Relaxed structures: Ru2Al3

In Ru2Al3, every Al atom was replaced by Cu or Ge. Each began in the structure of Ru2Al3, and the atoms and the lattice relaxed within its symmetry.

Ru2Cu3 (I4/mmm), held on the lattice of Ru2Al3, relaxed in PBE (VASP):
{"group": "I4/mmm", "cell": {"a": 3.103, "c": 14.344}, "sites": [["Cu", "2a", 0, 0, 0], ["Cu", "4e", 0, 0, 0.2012], ["Ru", "4e", 0, 0, 0.4052]]}
